Relaxed structures: AgIn4

Films of AgIn4 with (001) faces were cut to different thicknesses. Each has the bulk's composition, and bare surfaces. The in-plane lattice was held at the bulk's, and all atoms relaxed.

AgIn4 (I4/m), relaxed in r2SCAN (our DFT code):
{"group": "I4/m", "cell": {"a": 6.99, "c": 4.9}, "sites": [["Ag", "2a", 0, 0, 0], ["In", "8h", 0.1146, 0.6996, 0.5]]}

AgIn4 (I4/m), relaxed in N12 (VASP):
{"group": "I4/m", "cell": {"a": 6.977, "c": 4.824}, "sites": [["Ag", "2a", 0, 0, 0], ["In", "8h", 0.1129, 0.7002, 0.5]]}

AgIn4 (I4/m), relaxed in r2SCAN+SOC (our DFT code):
{"group": "I4/m", "cell": {"a": 6.979, "c": 4.905}, "sites": [["Ag", "2a", 0, 0, 0], ["In", "8h", 0.1147, 0.6996, 0.5]]}

The (001) surface of AgIn4 (I4/m), 4.9 Å film, relaxed in r2SCAN (our DFT code):
10
Lattice="6.9903 0 0 0 6.9903 0 0 0 15.443" pbc="T T F"
In 2.175 0.9 6.405
In 6.09 2.175 6.405
In 0.9 4.815 6.405
In 4.815 6.09 6.405
Ag 3.495 3.495 7.077
Ag 0 0 8.366
In 4.395 1.32 9.038
In 1.32 2.595 9.038
In 5.67 4.395 9.038
In 2.595 5.67 9.038

The (001) surface of AgIn4 (I4/m), 4.9 Å film, relaxed in PBEsol (our DFT code):
10
Lattice="6.899 0 0 0 6.899 0 0 0 15.443" pbc="T T F"
In 2.165 0.914 6.406
In 5.985 2.165 6.406
In 0.914 4.734 6.406
In 4.734 5.985 6.406
Ag 3.45 3.45 7.119
Ag 0 0 8.324
In 4.363 1.285 9.037
In 1.285 2.536 9.037
In 5.614 4.363 9.037
In 2.536 5.614 9.037

The (001) surface of AgIn4 (I4/m), 4.9 Å film, relaxed in N12 (VASP):
10
Lattice="6.9777 0 0 0 6.9777 0 0 0 15.443" pbc="T T F"
In 2.166 0.891 6.42
In 6.087 2.166 6.42
In 0.891 4.812 6.42
In 4.812 6.087 6.42
Ag 3.489 3.489 7.048
Ag 0 0 8.395
In 4.38 1.323 9.023
In 1.323 2.598 9.023
In 5.654 4.38 9.023
In 2.598 5.654 9.023

The (001) surface of AgIn4 (I4/m), 4.9 Å film, relaxed in r2SCAN+SOC (our DFT code):
10
Lattice="6.9787 0 0 0 6.9787 0 0 0 15.443" pbc="T T F"
In 2.172 0.897 6.406
In 6.082 2.172 6.406
In 0.897 4.807 6.406
In 4.807 6.082 6.406
Ag 3.489 3.489 7.077
Ag 0 0 8.366
In 4.386 1.317 9.037
In 1.317 2.593 9.037
In 5.662 4.386 9.037
In 2.593 5.662 9.037

The (001) surface of AgIn4 (I4/m), 7.3 Å film, relaxed in r2SCAN (our DFT code):
15
Lattice="6.9903 0 0 0 6.9903 0 0 0 17.886" pbc="T T F"
In 2.174 0.927 6.389
In 6.064 2.174 6.389
In 0.927 4.816 6.389
In 4.816 6.064 6.389
Ag 3.495 3.495 7.373
Ag 0 0 8.943
In 4.396 1.188 8.943
In 1.188 2.595 8.943
In 5.802 4.396 8.943
In 2.595 5.802 8.943
Ag 3.495 3.495 10.513
In 2.174 0.927 11.497
In 6.064 2.174 11.497
In 0.927 4.816 11.497
In 4.816 6.064 11.497

The (001) surface of AgIn4 (I4/m), 7.3 Å film, relaxed in PBEsol (our DFT code):
15
Lattice="6.899 0 0 0 6.899 0 0 0 17.886" pbc="T T F"
In 2.14 0.923 6.397
In 5.976 2.14 6.397
In 0.923 4.759 6.397
In 4.759 5.976 6.397
Ag 3.45 3.45 7.36
Ag 0 0 8.943
In 4.338 1.179 8.943
In 1.179 2.561 8.943
In 5.72 4.338 8.943
In 2.561 5.72 8.943
Ag 3.45 3.45 10.526
In 2.14 0.923 11.489
In 5.976 2.14 11.489
In 0.923 4.759 11.489
In 4.759 5.976 11.489

The (001) surface of AgIn4 (I4/m), 7.3 Å film, relaxed in N12 (VASP):
15
Lattice="6.9777 0 0 0 6.9777 0 0 0 17.886" pbc="T T F"
In 2.159 0.919 6.423
In 6.058 2.159 6.423
In 0.919 4.819 6.423
In 4.819 6.058 6.423
Ag 3.489 3.489 7.361
Ag 0 0 8.943
In 4.377 1.195 8.943
In 1.195 2.6 8.943
In 5.782 4.377 8.943
In 2.6 5.782 8.943
Ag 3.489 3.489 10.525
In 2.159 0.919 11.463
In 6.058 2.159 11.463
In 0.919 4.819 11.463
In 4.819 6.058 11.463

The (001) surface of AgIn4 (I4/m), 7.3 Å film, relaxed in r2SCAN+SOC (our DFT code):
15
Lattice="6.9787 0 0 0 6.9787 0 0 0 17.886" pbc="T T F"
In 2.17 0.925 6.388
In 6.054 2.17 6.388
In 0.925 4.808 6.388
In 4.808 6.054 6.388
Ag 3.489 3.489 7.369
Ag 0 0 8.943
In 4.388 1.187 8.943
In 1.187 2.591 8.943
In 5.792 4.388 8.943
In 2.591 5.792 8.943
Ag 3.489 3.489 10.517
In 2.17 0.925 11.498
In 6.054 2.17 11.498
In 0.925 4.808 11.498
In 4.808 6.054 11.498

The (001) surface of AgIn4 (I4/m), 9.8 Å film, relaxed in r2SCAN (our DFT code):
20
Lattice="6.9903 0 0 0 6.9903 0 0 0 20.329" pbc="T T F"
In 2.418 1.078 6.309
In 5.913 2.418 6.309
In 1.078 4.573 6.309
In 4.573 5.913 6.309
Ag 0 0 7.489
Ag 3.495 3.495 7.489
In 4.622 1.126 8.934
In 1.126 2.369 8.934
In 5.864 4.622 8.934
In 2.369 5.864 8.934
In 2.369 1.126 11.395
In 5.864 2.369 11.395
In 1.126 4.622 11.395
In 4.622 5.864 11.395
Ag 0 0 12.839
Ag 3.495 3.495 12.839
In 4.573 1.078 14.02
In 1.078 2.418 14.02
In 5.913 4.573 14.02
In 2.418 5.913 14.02

The (001) surface of AgIn4 (I4/m), 9.8 Å film, relaxed in PBEsol (our DFT code):
20
Lattice="6.899 0 0 0 6.899 0 0 0 20.329" pbc="T T F"
In 2.376 1.074 6.31
In 5.825 2.376 6.31
In 1.074 4.523 6.31
In 4.523 5.825 6.31
Ag 0 0 7.505
Ag 3.45 3.45 7.505
In 4.564 1.114 8.942
In 1.114 2.335 8.942
In 5.785 4.564 8.942
In 2.335 5.785 8.942
In 2.335 1.114 11.387
In 5.785 2.335 11.387
In 1.114 4.564 11.387
In 4.564 5.785 11.387
Ag 0 0 12.824
Ag 3.45 3.45 12.824
In 4.523 1.074 14.019
In 1.074 2.376 14.019
In 5.825 4.523 14.019
In 2.376 5.825 14.019

The (001) surface of AgIn4 (I4/m), 9.8 Å film, relaxed in N12 (VASP):
20
Lattice="6.9777 0 0 0 6.9777 0 0 0 20.329" pbc="T T F"
In 2.393 1.096 6.306
In 5.881 2.393 6.306
In 1.096 4.585 6.306
In 4.585 5.881 6.306
Ag 0 0 7.577
Ag 3.489 3.489 7.577
In 4.597 1.108 8.937
In 1.108 2.381 8.937
In 5.87 4.597 8.937
In 2.381 5.87 8.937
In 2.381 1.108 11.392
In 5.87 2.381 11.392
In 1.108 4.597 11.392
In 4.597 5.87 11.392
Ag 0 0 12.752
Ag 3.489 3.489 12.752
In 4.585 1.096 14.023
In 1.096 2.393 14.023
In 5.881 4.585 14.023
In 2.393 5.881 14.023

The (001) surface of AgIn4 (I4/m), 9.8 Å film, relaxed in r2SCAN+SOC (our DFT code):
20
Lattice="6.9787 0 0 0 6.9787 0 0 0 20.329" pbc="T T F"
In 2.414 1.076 6.311
In 5.903 2.414 6.311
In 1.076 4.565 6.311
In 4.565 5.903 6.311
Ag 0 0 7.491
Ag 3.489 3.489 7.491
In 4.614 1.125 8.935
In 1.125 2.365 8.935
In 5.854 4.614 8.935
In 2.365 5.854 8.935
In 2.365 1.125 11.394
In 5.854 2.365 11.394
In 1.125 4.614 11.394
In 4.614 5.854 11.394
Ag 0 0 12.838
Ag 3.489 3.489 12.838
In 4.565 1.076 14.018
In 1.076 2.414 14.018
In 5.903 4.565 14.018
In 2.414 5.903 14.018
